Relaxed structures: Si2GeSn

In Si2GeSn, one Si atom in 16 (next to 2 Ge and 2 Si) was replaced by P, Ga or Pb. All runs used one cell of 32 atoms, in which the atoms and the lattice relaxed.

Si2GeSn (I212121), relaxed in r2SCAN+rVV10:
{"group": "I2_12_12_1", "cell": {"a": 5.746, "b": 5.747, "c": 11.561}, "sites": [["Ge", "4c", 0, 0.25, 0.6368], ["Si", "4a", 0.244, 0.5, 0.25], ["Si", "4c", 0, 0.25, 0.1377], ["Sn", "4b", 0.25, 0.0069, 0]]}

Si2GeSn (I212121), relaxed in HSE06:
{"group": "I2_12_12_1", "cell": {"a": 5.756, "b": 5.756, "c": 11.614}, "sites": [["Ge", "4c", 0, 0.25, 0.6365], ["Si", "4a", 0.2434, 0.5, 0.25], ["Si", "4c", 0, 0.25, 0.1374], ["Sn", "4b", 0.25, 0.0073, 0]]}

Si2GeSn (I212121), relaxed in HSE12+SOC:
{"group": "I2_12_12_1", "cell": {"a": 5.743, "b": 5.743, "c": 11.595}, "sites": [["Ge", "4c", 0, 0.25, 0.6364], ["Si", "4a", 0.2436, 0.5, 0.25], ["Si", "4c", 0, 0.25, 0.1372], ["Sn", "4b", 0.25, 0.0071, 0]]}

P substituting for Si (next to 2 Ge and 2 Si) in Si2GeSn (I212121), 1 in 16, relaxed in r2SCAN:
32
Lattice="5.7863 5.7891 0.0049 -5.7863 5.7891 -0.0049 0.0098 -5.7891 11.4934" pbc="T T T"
Si -1.447 5.754 -0.001
Si 4.34 5.753 0.004
Si 1.439 8.721 0.035
Ge 0.009 1.453 1.286
Si 2.89 4.336 1.285
Si -2.884 4.354 1.305
Ge -0.018 7.224 1.335
Sn -1.473 2.891 2.874
Sn 4.274 2.899 2.903
Sn -4.304 5.805 2.879
Sn 1.494 5.771 2.891
Ge 0.005 -1.448 4.443
Si -2.886 1.448 4.45
Si 2.88 1.444 4.5
Ge -0.016 4.349 4.478
Si -1.426 0.052 5.726
P 1.451 2.819 5.748
Si -4.335 2.857 5.743
Si -1.457 5.841 5.765
Si 0.023 1.444 6.996
Ge -2.888 4.341 7.048
Ge 2.919 4.349 7.018
Si 0.003 7.238 7.041
Sn -1.41 -2.898 8.617
Sn 1.42 0.015 8.612
Sn -1.371 2.899 8.593
Sn 1.409 5.771 8.605
Si 0.001 -1.435 10.186
Ge -2.866 1.434 10.156
Ge 2.894 1.453 10.21
Si 0.013 4.336 10.21
Si 1.464 -2.858 11.461

P substituting for Si (next to 2 Ge and 2 Si) in Si2GeSn (I212121), 1 in 16, relaxed in PBEsol:
32
Lattice="5.7785 5.7811 0.0042 -5.7785 5.7811 -0.0042 0.0085 -5.7811 11.4377" pbc="T T T"
Si -1.445 5.744 -0.001
Si 4.334 5.743 0.003
Si 1.437 8.71 0.043
Ge 0.011 1.453 1.272
Si 2.885 4.328 1.271
Si -2.878 4.35 1.3
Ge -0.02 7.211 1.33
Sn -1.469 2.885 2.86
Sn 4.263 2.896 2.888
Sn -4.297 5.799 2.866
Sn 1.495 5.759 2.877
Ge 0.004 -1.446 4.423
Si -2.883 1.447 4.43
Si 2.873 1.446 4.481
Ge -0.013 4.339 4.461
Si -1.426 0.054 5.698
P 1.449 2.821 5.72
Si -4.33 2.851 5.716
Si -1.455 5.835 5.738
Si 0.025 1.446 6.958
Ge -2.885 4.335 7.013
Ge 2.911 4.339 6.979
Si 0.003 7.228 7.006
Sn -1.411 -2.896 8.575
Sn 1.417 0.018 8.57
Sn -1.366 2.896 8.552
Sn 1.403 5.759 8.563
Si -0.003 -1.431 10.135
Ge -2.861 1.43 10.105
Ge 2.887 1.453 10.168
Si 0.013 4.328 10.169
Si 1.461 -2.852 11.397

P substituting for Si (next to 2 Ge and 2 Si) in Si2GeSn (I212121), 1 in 16, relaxed in r2SCAN+rVV10:
32
Lattice="5.7703 5.7732 0.0046 -5.7703 5.7732 -0.0046 0.0092 -5.7732 11.4514" pbc="T T T"
Si -1.443 5.739 -0.001
Si 4.328 5.738 0.003
Si 1.435 8.695 0.038
Ge 0.01 1.45 1.279
Si -2.875 4.343 1.301
Si 2.881 4.323 1.279
Ge -0.019 7.203 1.331
Sn -1.466 2.883 2.865
Sn 4.262 2.891 2.892
Sn -4.292 5.79 2.869
Sn 1.489 5.754 2.881
Ge 0.005 -1.444 4.427
Si -2.879 1.445 4.434
Si 2.871 1.441 4.485
Ge -0.015 4.336 4.464
Si -1.423 0.051 5.705
P 1.447 2.814 5.727
Si -4.323 2.85 5.722
Si -1.453 5.824 5.744
Si 0.023 1.441 6.969
Ge -2.881 4.329 7.022
Ge 2.909 4.336 6.989
Si 0.003 7.218 7.015
Sn -1.41 -2.89 8.584
Sn 1.416 0.017 8.58
Sn -1.368 2.891 8.562
Sn 1.405 5.754 8.572
Si -0.001 -1.43 10.148
Ge -2.857 1.43 10.118
Ge 2.884 1.45 10.174
Si 0.013 4.323 10.175
Si 1.459 -2.851 11.416

P substituting for Si (next to 2 Ge and 2 Si) in Si2GeSn (I212121), 1 in 16, relaxed in HSE06:
32
Lattice="5.7765 5.7789 0.0048 -5.7765 5.7789 -0.0048 0.0096 -5.7789 11.5175" pbc="T T T"
Si -1.444 5.742 -0.001
Si 4.332 5.739 0.004
Si 1.437 8.707 0.033
Ge 0.009 1.45 1.291
Si -2.879 4.347 1.31
Si 2.884 4.327 1.292
Ge -0.017 7.211 1.34
Sn -1.473 2.885 2.88
Sn 4.266 2.893 2.909
Sn -4.293 5.795 2.886
Sn 1.494 5.762 2.897
Ge 0.006 -1.446 4.449
Si -2.882 1.447 4.456
Si 2.874 1.443 4.508
Ge -0.015 4.339 4.486
Si -1.424 0.054 5.737
P 1.449 2.815 5.76
Si -4.328 2.851 5.755
Si -1.455 5.833 5.778
Si 0.024 1.443 7.012
Ge 2.913 4.339 7.034
Ge -2.885 4.333 7.066
Si 0.003 7.226 7.059
Sn -1.406 -2.893 8.635
Sn 1.415 0.016 8.629
Sn -1.368 2.893 8.611
Sn 1.404 5.762 8.622
Si 0.001 -1.432 10.205
Ge -2.861 1.432 10.175
Ge 2.889 1.45 10.228
Si 0.013 4.327 10.228
Si 1.461 -2.851 11.487

Ga substituting for Si (next to 2 Ge and 2 Si) in Si2GeSn (I212121), 1 in 16, relaxed in r2SCAN:
32
Lattice="5.7567 5.7554 -0.0012 -5.7567 5.7554 0.0012 -0.0024 -5.7554 11.6755" pbc="T T T"
Si 1.437 2.913 0.044
Si -1.439 5.723 0
Si 4.318 5.723 -0.001
Ge -0.009 1.434 1.348
Si -2.892 4.302 1.283
Si 2.884 4.326 1.331
Ge 0.017 7.211 1.294
Sn -1.491 2.901 2.924
Sn 4.295 2.865 2.916
Sn -4.262 5.738 2.918
Sn 1.459 5.768 2.922
Ge -0.005 -1.432 4.529
Si -2.877 1.439 4.537
Si 2.9 1.42 4.506
Ge -0.004 4.323 4.519
Si -4.319 2.845 5.839
Ga 1.438 2.819 5.837
Si -1.434 5.791 5.805
Si -1.447 0.036 5.871
Ge -2.875 4.324 7.148
Si -0.004 7.194 7.14
Si -0.024 1.42 7.169
Ge 2.88 4.323 7.156
Sn -1.389 -2.854 8.752
Sn 1.381 -0.017 8.758
Sn -1.419 2.865 8.759
Sn 1.417 5.768 8.753
Ge 2.885 1.434 10.327
Si -0.008 4.326 10.344
Si 0.011 -1.453 10.394
Ge -2.898 1.455 10.382
Si 1.439 2.913 11.631

Ga substituting for Si (next to 2 Ge and 2 Si) in Si2GeSn (I212121), 1 in 16, relaxed in PBEsol:
32
Lattice="5.7445 5.7428 -0.0014 -5.7445 5.7428 0.0014 -0.0028 -5.7428 11.6401" pbc="T T T"
Si -1.436 5.709 0
Si 4.308 5.71 -0.001
Si 1.433 2.908 0.05
Ge -0.011 1.429 1.345
Si -2.887 4.291 1.273
Si 2.879 4.318 1.327
Ge 0.019 7.196 1.284
Sn -1.493 2.897 2.915
Sn 4.287 2.859 2.906
Sn -4.25 5.722 2.909
Sn 1.457 5.757 2.913
Ge -0.006 -1.427 4.519
Si -2.871 1.436 4.526
Si 2.894 1.418 4.492
Ge -0.001 4.311 4.509
Si -4.31 2.837 5.821
Ga 1.435 2.807 5.82
Si -1.43 5.781 5.786
Si -1.445 0.038 5.854
Si -0.024 1.418 7.147
Ge -2.869 4.315 7.122
Ge 2.871 4.311 7.131
Si -0.004 7.179 7.115
Sn -1.382 -2.846 8.726
Sn 1.375 -0.021 8.732
Sn -1.418 2.859 8.734
Sn 1.412 5.757 8.726
Ge 2.881 1.429 10.294
Si -0.01 4.318 10.312
Si 0.012 -1.452 10.368
Ge -2.894 1.453 10.357
Si 1.436 2.908 11.589

Ga substituting for Si (next to 2 Ge and 2 Si) in Si2GeSn (I212121), 1 in 16, relaxed in r2SCAN+rVV10:
32
Lattice="5.7392 5.738 -0.0012 -5.7392 5.738 0.0012 -0.0024 -5.738 11.6419" pbc="T T T"
Si 1.432 2.903 0.046
Si -1.435 5.707 0
Si 4.304 5.707 -0.001
Ge -0.01 1.429 1.344
Si -2.884 4.289 1.278
Si 2.876 4.313 1.328
Ge 0.018 7.189 1.289
Sn -1.487 2.893 2.916
Sn 4.283 2.857 2.908
Sn -4.249 5.72 2.91
Sn 1.454 5.751 2.914
Ge -0.006 -1.427 4.516
Si -2.868 1.435 4.524
Si 2.89 1.417 4.493
Ge -0.003 4.309 4.506
Si -4.306 2.837 5.822
Ga 1.434 2.811 5.821
Si -1.43 5.773 5.789
Si -1.442 0.035 5.853
Si -0.023 1.417 7.148
Ge -2.866 4.311 7.126
Ge 2.871 4.309 7.135
Si -0.004 7.173 7.118
Sn -1.385 -2.845 8.727
Sn 1.378 -0.018 8.732
Sn -1.416 2.857 8.734
Sn 1.413 5.751 8.727
Ge 2.877 1.429 10.297
Si -0.008 4.313 10.314
Si 0.012 -1.449 10.365
Ge -2.89 1.451 10.354
Si 1.435 2.903 11.596

Pb substituting for Si (next to 2 Ge and 2 Si) in Si2GeSn (I212121), 1 in 16, relaxed in r2SCAN:
32
Lattice="5.816 5.8154 -0.0028 -5.816 5.8154 0.0028 -0.0055 -5.8154 11.6607" pbc="T T T"
Si -1.454 5.779 0.001
Si 4.362 5.78 -0.002
Si 1.452 2.944 0.079
Si -2.935 4.332 1.251
Si 2.919 4.372 1.336
Ge 0.032 7.298 1.258
Ge -0.011 1.442 1.352
Sn -1.549 2.902 2.883
Sn -4.326 5.756 2.882
Sn 1.5 5.869 2.88
Sn -1.436 8.727 2.878
Si 3.028 1.338 4.375
Ge -0.114 4.479 4.37
Ge -0.001 -1.453 4.526
Si -2.913 1.459 4.536
Si -4.365 2.873 5.832
Pb 1.451 2.869 5.83
Si -1.451 5.853 5.811
Si -1.462 0.037 5.851
Ge -2.912 4.362 7.136
Si 0 7.274 7.126
Si -0.125 1.338 7.284
Ge 3.016 4.479 7.29
Sn -1.365 -2.913 8.779
Sn 1.413 -0.059 8.78
Sn -4.414 0.054 8.782
Sn -1.478 2.912 8.784
Ge 2.914 1.442 10.307
Si -0.017 4.372 10.324
Si 0.021 -1.483 10.411
Ge -2.945 1.482 10.404
Si 1.451 2.944 11.581

Pb substituting for Si (next to 2 Ge and 2 Si) in Si2GeSn (I212121), 1 in 16, relaxed in PBEsol:
32
Lattice="5.8061 5.8054 -0.003 -5.8061 5.8054 0.003 -0.0059 -5.8054 11.6136" pbc="T T T"
Si -1.452 5.768 0.001
Si 4.355 5.768 -0.002
Si 1.448 2.941 0.086
Si -2.93 4.324 1.239
Ge 0.033 7.286 1.246
Ge -0.013 1.437 1.346
Si 2.916 4.366 1.33
Sn -1.552 2.896 2.869
Sn -4.318 5.742 2.869
Sn 1.501 5.863 2.866
Sn -1.431 8.713 2.865
Ge -0.114 4.473 4.349
Si 3.023 1.335 4.355
Ge -0.002 -1.451 4.512
Si -2.908 1.456 4.521
Si -1.46 0.039 5.826
Si -4.357 2.866 5.809
Pb 1.449 2.862 5.806
Si -1.449 5.845 5.789
Ge -2.907 4.355 7.103
Si 0 7.262 7.094
Si -0.126 1.335 7.258
Ge 3.011 4.473 7.263
Sn -1.357 -2.909 8.746
Sn 1.409 -0.063 8.747
Sn -4.41 0.058 8.749
Sn -1.478 2.908 8.75
Ge 2.91 1.437 10.266
Si -0.019 4.366 10.283
Si 0.021 -1.481 10.376
Ge -2.942 1.481 10.369
Si 1.449 2.941 11.527

Pb substituting for Si (next to 2 Ge and 2 Si) in Si2GeSn (I212121), 1 in 16, relaxed in r2SCAN+rVV10:
32
Lattice="5.7984 5.7979 -0.0029 -5.7984 5.7979 0.0029 -0.0056 -5.7979 11.6232" pbc="T T T"
Si -1.45 5.763 0.001
Si 4.349 5.763 -0.002
Si 1.447 2.935 0.081
Si -2.926 4.319 1.246
Ge -0.012 1.437 1.348
Si 2.911 4.36 1.332
Ge 0.032 7.276 1.252
Sn -1.545 2.893 2.874
Sn -4.315 5.738 2.873
Sn 1.495 5.853 2.87
Sn -1.43 8.702 2.869
Si 3.018 1.334 4.361
Ge -0.113 4.466 4.355
Ge -0.001 -1.449 4.513
Si -2.905 1.454 4.523
Si -1.458 0.036 5.831
Si -4.352 2.865 5.814
Pb 1.447 2.86 5.811
Si -1.447 5.834 5.794
Ge -2.903 4.349 7.112
Si 0 7.252 7.102
Si -0.125 1.334 7.261
Ge 3.007 4.466 7.267
Sn -1.36 -2.905 8.751
Sn 1.41 -0.06 8.752
Sn -4.4 0.055 8.754
Sn -1.475 2.904 8.755
Ge 2.905 1.437 10.274
Si -0.018 4.36 10.29
Si 0.021 -1.479 10.379
Ge -2.937 1.479 10.372
Si 1.447 2.935 11.541

Pb substituting for Si (next to 2 Ge and 2 Si) in Si2GeSn (I212121), 1 in 16, relaxed in HSE06:
32
Lattice="5.8066 5.8063 -0.0028 -5.8066 5.8063 0.0028 -0.0054 -5.8063 11.6808" pbc="T T T"
Si -1.452 5.767 0.001
Si 4.355 5.768 -0.002
Si 1.45 2.942 0.077
Si -2.93 4.325 1.258
Si 2.915 4.365 1.341
Ge 0.031 7.285 1.264
Ge -0.011 1.44 1.356
Sn -1.547 2.899 2.889
Sn -4.316 5.748 2.888
Sn 1.499 5.86 2.885
Sn -1.436 8.712 2.884
Si 3.02 1.339 4.386
Ge -0.111 4.47 4.38
Ge 0 -1.452 4.529
Si -2.91 1.458 4.539
Si -4.358 2.866 5.842
Pb 1.449 2.863 5.84
Si -1.45 5.846 5.825
Si -1.459 0.04 5.857
Si 0.001 7.264 7.143
Ge -2.909 4.354 7.153
Si -0.122 1.339 7.294
Ge 3.009 4.47 7.299
Sn -1.361 -2.908 8.793
Sn 1.407 -0.058 8.795
Sn -4.408 0.054 8.797
Sn -1.473 2.906 8.798
Ge 2.909 1.44 10.323
Si -0.017 4.365 10.338
Si 0.021 -1.481 10.424
Ge -2.94 1.479 10.418
Si 1.448 2.942 11.602

Pb substituting for Si (next to 2 Ge and 2 Si) in Si2GeSn (I212121), 1 in 16, relaxed in HSE12+SOC:
32
Lattice="5.7916 5.7913 -0.0026 -5.7916 5.7913 0.0026 -0.0052 -5.7913 11.6586" pbc="T T T"
Si -1.448 5.753 0.001
Si 4.344 5.754 -0.002
Si 1.446 2.933 0.075
Si -2.921 4.315 1.259
Si 2.907 4.354 1.34
Ge 0.03 7.266 1.265
Ge -0.01 1.437 1.354
Sn -1.54 2.891 2.884
Sn -4.305 5.736 2.883
Sn 1.494 5.843 2.881
Sn -1.433 8.69 2.88
Si 3.009 1.339 4.381
Ge -0.108 4.455 4.376
Ge 0 -1.449 4.518
Si -2.902 1.454 4.528
Si -1.455 0.038 5.843
Si -4.346 2.86 5.831
Pb 1.445 2.855 5.829
Si -1.446 5.83 5.816
Ge -2.901 4.343 7.141
Si 0.001 7.245 7.132
Si -0.118 1.339 7.276
Ge 2.998 4.455 7.282
Sn -1.36 -2.9 8.776
Sn 1.404 -0.056 8.777
Sn -4.395 0.052 8.779
Sn -1.468 2.898 8.78
Ge 2.901 1.437 10.303
Si -0.016 4.354 10.318
Si 0.02 -1.476 10.4
Ge -2.931 1.475 10.395
Si 1.444 2.933 11.583
